Relaxed structures: RuPtNi2

Films of RuPtNi2 with (110) faces were cut to different thicknesses. Each has the bulk's composition, and bare surfaces. The in-plane lattice was held at the bulk's, and all atoms relaxed.

The (110) surface of RuPtNi2 (P4/mmm), 5.6 Å film, relaxed in r2SCAN:
12
Lattice="7.1269 0 0 0 3.7432 0 0 0 16.719" pbc="T T F"
Pt 3.563 0 6.465
Ru 0 0 6.609
Ni 1.726 1.872 6.585
Ni 5.401 1.872 6.585
Ni 1.74 0 8.36
Ni 5.387 0 8.36
Ru 0 1.872 8.36
Pt 3.563 1.872 8.36
Ru 0 0 10.11
Ni 1.726 1.872 10.134
Ni 5.401 1.872 10.134
Pt 3.563 0 10.254

The (110) surface of RuPtNi2 (P4/mmm), 5.6 Å film, relaxed in PBEsol:
12
Lattice="7.1169 0 0 0 3.723 0 0 0 16.719" pbc="T T F"
Pt 3.558 0 6.475
Ru 0 0 6.616
Ni 1.727 1.861 6.593
Ni 5.39 1.861 6.593
Ni 1.743 0 8.36
Ni 5.374 0 8.36
Ru 0 1.861 8.36
Pt 3.558 1.861 8.36
Ru 0 0 10.103
Ni 1.727 1.861 10.126
Ni 5.39 1.861 10.126
Pt 3.558 0 10.244

The (110) surface of RuPtNi2 (P4/mmm), 7.4 Å film, relaxed in r2SCAN:
16
Lattice="7.1269 0 0 0 3.7432 0 0 0 18.5785" pbc="T T F"
Pt 3.563 0 6.46
Ru 0 0 6.626
Ni 1.746 1.872 6.554
Ni 5.381 1.872 6.554
Ru 0 1.872 8.267
Pt 3.563 1.872 8.343
Ni 1.721 0 8.37
Ni 5.406 0 8.37
Pt 3.563 0 10.236
Ni 1.721 1.872 10.209
Ni 5.406 1.872 10.209
Ru 0 0 10.311
Ni 1.746 0 12.025
Ni 5.381 0 12.025
Ru 0 1.872 11.952
Pt 3.563 1.872 12.118

The (110) surface of RuPtNi2 (P4/mmm), 7.4 Å film, relaxed in PBEsol:
16
Lattice="7.1169 0 0 0 3.723 0 0 0 18.5785" pbc="T T F"
Pt 3.558 0 6.473
Ru 0 0 6.635
Ni 1.744 1.861 6.572
Ni 5.373 1.861 6.572
Ru 0 1.861 8.286
Pt 3.558 1.861 8.346
Ni 1.722 0 8.374
Ni 5.395 0 8.374
Pt 3.558 0 10.233
Ni 1.722 1.861 10.205
Ni 5.395 1.861 10.205
Ru 0 0 10.293
Ru 0 1.861 11.944
Ni 1.744 0 12.007
Ni 5.373 0 12.007
Pt 3.558 1.861 12.106

The (110) surface of RuPtNi2 (P4/mmm), 9.3 Å film, relaxed in r2SCAN:
20
Lattice="7.1269 0 0 0 3.7432 0 0 0 20.438" pbc="T T F"
Pt 3.563 0 6.436
Ru 0 0 6.625
Ni 1.733 1.872 6.57
Ni 5.394 1.872 6.57
Ru 0 1.872 8.318
Pt 3.563 1.872 8.336
Ni 1.731 0 8.356
Ni 5.396 0 8.356
Ru 0 0 10.219
Pt 3.563 0 10.219
Ni 1.711 1.872 10.219
Ni 5.416 1.872 10.219
Ni 1.731 0 12.082
Ni 5.396 0 12.082
Ru 0 1.872 12.12
Pt 3.563 1.872 12.102
Ru 0 0 13.813
Ni 1.733 1.872 13.868
Ni 5.394 1.872 13.868
Pt 3.563 0 14.002

The (110) surface of RuPtNi2 (P4/mmm), 9.3 Å film, relaxed in PBEsol:
20
Lattice="7.1169 0 0 0 3.723 0 0 0 20.438" pbc="T T F"
Pt 3.558 0 6.457
Ru 0 0 6.639
Ni 1.733 1.861 6.59
Ni 5.384 1.861 6.59
Ru 0 1.861 8.331
Pt 3.558 1.861 8.344
Ni 1.732 0 8.366
Ni 5.385 0 8.366
Ru 0 0 10.219
Pt 3.558 0 10.219
Ni 1.712 1.861 10.219
Ni 5.405 1.861 10.219
Ni 1.732 0 12.072
Ni 5.385 0 12.072
Ru 0 1.861 12.108
Pt 3.558 1.861 12.094
Ru 0 0 13.799
Ni 1.733 1.861 13.848
Ni 5.384 1.861 13.848
Pt 3.558 0 13.982

The (110) surface of RuPtNi2 (P4/mmm), 11.2 Å film, relaxed in r2SCAN:
24
Lattice="7.1269 0 0 0 3.7432 0 0 0 22.2976" pbc="T T F"
Pt 3.563 0 6.42
Ru 0 0 6.615
Ni 1.723 1.872 6.57
Ni 5.404 1.872 6.57
Ni 1.732 0 8.342
Ni 5.395 0 8.342
Ru 0 1.872 8.342
Pt 3.563 1.872 8.319
Ru 0 0 10.216
Pt 3.563 0 10.209
Ni 1.718 1.872 10.216
Ni 5.409 1.872 10.216
Ni 1.718 0 12.082
Ni 5.409 0 12.082
Ru 0 1.872 12.081
Pt 3.563 1.872 12.088
Ru 0 0 13.956
Pt 3.563 0 13.978
Ni 1.732 1.872 13.956
Ni 5.395 1.872 13.956
Ni 1.723 0 15.728
Ni 5.404 0 15.728
Ru 0 1.872 15.683
Pt 3.563 1.872 15.877

The (110) surface of RuPtNi2 (P4/mmm), 11.2 Å film, relaxed in PBEsol:
24
Lattice="7.1169 0 0 0 3.723 0 0 0 22.2976" pbc="T T F"
Pt 3.558 0 6.448
Ru 0 0 6.635
Ni 1.726 1.861 6.592
Ni 5.391 1.861 6.592
Pt 3.558 1.861 8.334
Ni 1.732 0 8.36
Ni 5.384 0 8.36
Ru 0 1.861 8.35
Ru 0 0 10.226
Pt 3.558 0 10.215
Ni 1.718 1.861 10.218
Ni 5.399 1.861 10.218
Ni 1.718 0 12.08
Ni 5.399 0 12.08
Ru 0 1.861 12.072
Pt 3.558 1.861 12.082
Ru 0 0 13.947
Ni 1.732 1.861 13.938
Ni 5.384 1.861 13.938
Pt 3.558 0 13.963
Ni 1.726 0 15.706
Ni 5.391 0 15.706
Ru 0 1.861 15.663
Pt 3.558 1.861 15.85
